BaSrPd2P2 (P-3m1)

The starting structure is a calculated one from the Alexandria database (agm004754559).

How was it computed?
Our DFT code relaxed the cell in r2SCAN, with our DFT code's soft PAW datasets, plane waves to 500 eV, Gaussian smearing of 0.1 eV. That geometry also served for the hybrid HSE06 (our DFT code). A copy was also relaxed with PBEsol (our DFT code) and the machine-learned potential MACE-MPA-0.

Computing times, on virtual CPUs of a shared AMD EPYC server
Method | k-points | One run
r2SCAN (our DFT code) | 11×11×4 | 46 s on 1 CPU
r2SCAN (VASP) | 11×11×4 | not given
PBEsol (our DFT code) | 11×11×4 | 30 s on 1 CPU
mBEEF (VASP) | 11×11×4 | not given
r2SCAN+SOC (our DFT code) | 11×11×4 | 82 s on 1 CPU
HSE06 (our DFT code) | 10×10×4 | 46 s on 6 CPUs
HISS (our DFT code) | 10×10×4 | 77 s on 6 CPUs
MACE-MPA-0 | n/a | under 1 s on 1 CPU
One run is the wall time to compute the 6-atom cell from scratch, at fixed geometry with those k-points, plus any analysis of its bands, orbitals and charges, which differs between methods.

The formation energy's elemental references include orthorhombic P. HSE06 tends to make a metal's bands too wide and its moments too large, so a GGA is often nearer to measurement. The density of states is a broadened average over interpolated bands, and can be 20% or more from the value at the Fermi level itself.

Where are the atoms?
Trigonal, P-3m1 (No. 164), with a = 4.173 Å, c = 9.233 Å
P 2d (2/3, 1/3, 0.260)
Sr 1b (0, 0, 1/2)
Pd 2d (1/3, 2/3, 0.261)
Ba 1a (0, 0, 0)

What does the calculation predict?
Property | Method and value
Formation energy (eV/atom) | r2SCAN gives −1.100, PBEsol gives −1.010, MACE-MPA-0 gives −0.977
Volume per atom (Å³) | r2SCAN gives 23.20, PBEsol gives 22.45, MACE-MPA-0 gives 23.36
Bulk modulus (GPa) | PBEsol gives 79, MACE-MPA-0 gives 71
Density of states at E_F (states/eV per atom) | r2SCAN gives 0.60, HSE06 gives 0.28, PBEsol gives 0.65
Shear modulus (GPa) | PBEsol gives 32, MACE-MPA-0 gives 29
Debye temperature from elasticity (K) | PBEsol gives 270, MACE-MPA-0 gives 259
Highest phonon at Γ (cm⁻¹) | PBEsol gives 298, MACE-MPA-0 gives 215

It has no band gap in r2SCAN, and the states at the Fermi level are mainly P p and Pd d. It has none in HSE06 or HISS either.

What is known of its stability?
At 0 K, PBEsol finds no imaginary vibration at the zone centre.